Relaxed structures: GaAlN2

Biaxial strain was applied to GaAlN2 in the (0001) plane. Positive strain is tensile. Indices refer to the conventional cell of the ordered crystal (R3m). On the cubic axes of the simpler crystal in which Al and Ga aren't told apart, (0001) is of the type {111}. The atoms and the rest of the lattice relaxed, so that the only stress is the imposed one.

GaAlN2 (R3m), relaxed in r2SCAN (VASP):
{"group": "R3m", "cell": {"a": 3.137, "c": 15.372}, "sites": [["Al", "3a", 0, 0, 0.4997], ["Ga", "3a", 0, 0, 0.0003], ["N", "3a", 0, 0, 0.1278], ["N", "3a", 0, 0, 0.6222]]}

GaAlN2 (R3m), relaxed in SCAN (VASP):
{"group": "R3m", "cell": {"a": 3.132, "c": 15.346}, "sites": [["Al", "3a", 0, 0, 0.5002], ["Ga", "3a", 0, 0, 0.9997], ["N", "3a", 0, 0, 0.3778], ["N", "3a", 0, 0, 0.8723]]}

GaAlN2 (R3m), -1% biaxial strain in the (0001) plane, relaxed in r2SCAN (VASP):
{"group": "R3m", "cell": {"a": 3.106, "c": 15.431}, "sites": [["Al", "3a", 0, 0, 0.5], ["Ga", "3a", 0, 0, 0.0006], ["N", "3a", 0, 0, 0.1275], ["N", "3a", 0, 0, 0.6218]]}

GaAlN2 (R3m), -1% biaxial strain in the (0001) plane, relaxed in PBEsol (VASP):
{"group": "R3m", "cell": {"a": 3.107, "c": 15.43}, "sites": [["Al", "3a", 0, 0, 0.5], ["Ga", "3a", 0, 0, 0.0006], ["N", "3a", 0, 0, 0.1272], ["N", "3a", 0, 0, 0.6222]]}

GaAlN2 (R3m), -1% biaxial strain in the (0001) plane, relaxed in SCAN (VASP):
{"group": "R3m", "cell": {"a": 3.101, "c": 15.402}, "sites": [["Al", "3a", 0, 0, 0.4999], ["Ga", "3a", 0, 0, 0.9994], ["N", "3a", 0, 0, 0.3781], ["N", "3a", 0, 0, 0.8725]]}

GaAlN2 (R3m), +1% biaxial strain in the (0001) plane, relaxed in r2SCAN (VASP):
{"group": "R3m", "cell": {"a": 3.169, "c": 15.313}, "sites": [["Al", "3a", 0, 0, 0.5005], ["Ga", "3a", 0, 0, 0.0001], ["N", "3a", 0, 0, 0.3775], ["N", "3a", 0, 0, 0.8719]]}

GaAlN2 (R3m), +1% biaxial strain in the (0001) plane, relaxed in PBEsol (VASP):
{"group": "R3m", "cell": {"a": 3.17, "c": 15.304}, "sites": [["Al", "3a", 0, 0, 0.5006], ["Ga", "3a", 0, 0, 0.0002], ["N", "3a", 0, 0, 0.3771], ["N", "3a", 0, 0, 0.8722]]}

GaAlN2 (R3m), +1% biaxial strain in the (0001) plane, relaxed in SCAN (VASP):
{"group": "R3m", "cell": {"a": 3.163, "c": 15.293}, "sites": [["Al", "3a", 0, 0, 0.5005], ["Ga", "3a", 0, 0, 0.0001], ["N", "3a", 0, 0, 0.3775], ["N", "3a", 0, 0, 0.872]]}

GaAlN2 (R3m), +2% biaxial strain in the (0001) plane, relaxed in r2SCAN (VASP):
{"group": "R3m", "cell": {"a": 3.2, "c": 15.255}, "sites": [["Al", "3a", 0, 0, 0.4992], ["Ga", "3a", 0, 0, 0.9995], ["N", "3a", 0, 0, 0.1284], ["N", "3a", 0, 0, 0.6229]]}

GaAlN2 (R3m), +2% biaxial strain in the (0001) plane, relaxed in PBEsol (VASP):
{"group": "R3m", "cell": {"a": 3.201, "c": 15.244}, "sites": [["Al", "3a", 0, 0, 0.5009], ["Ga", "3a", 0, 0, 0.0005], ["N", "3a", 0, 0, 0.3767], ["N", "3a", 0, 0, 0.8719]]}

GaAlN2 (R3m), +2% biaxial strain in the (0001) plane, relaxed in SCAN (VASP):
{"group": "R3m", "cell": {"a": 3.195, "c": 15.235}, "sites": [["Al", "3a", 0, 0, 0.5007], ["Ga", "3a", 0, 0, 0.0005], ["N", "3a", 0, 0, 0.3771], ["N", "3a", 0, 0, 0.8717]]}

GaAlN2 (R3m), +2% biaxial strain in the (0001) plane, other dimensions held, relaxed in r2SCAN (VASP):
{"group": "R3m", "cell": {"a": 3.2, "c": 15.372}, "sites": [["Al", "3a", 0, 0, 0.4994], ["Ga", "3a", 0, 0, 0.9997], ["N", "3a", 0, 0, 0.1282], ["N", "3a", 0, 0, 0.6227]]}

GaAlN2 (R3m), +2% biaxial strain in the (0001) plane, other dimensions held, relaxed in PBEsol (VASP):
{"group": "R3m", "cell": {"a": 3.201, "c": 15.366}, "sites": [["Al", "3a", 0, 0, 0.5007], ["Ga", "3a", 0, 0, 0.0003], ["N", "3a", 0, 0, 0.3769], ["N", "3a", 0, 0, 0.8721]]}

GaAlN2 (R3m), +2% biaxial strain in the (0001) plane, other dimensions held, relaxed in SCAN (VASP):
{"group": "R3m", "cell": {"a": 3.195, "c": 15.347}, "sites": [["Al", "3a", 0, 0, 0.5005], ["Ga", "3a", 0, 0, 0.0003], ["N", "3a", 0, 0, 0.3773], ["N", "3a", 0, 0, 0.8719]]}
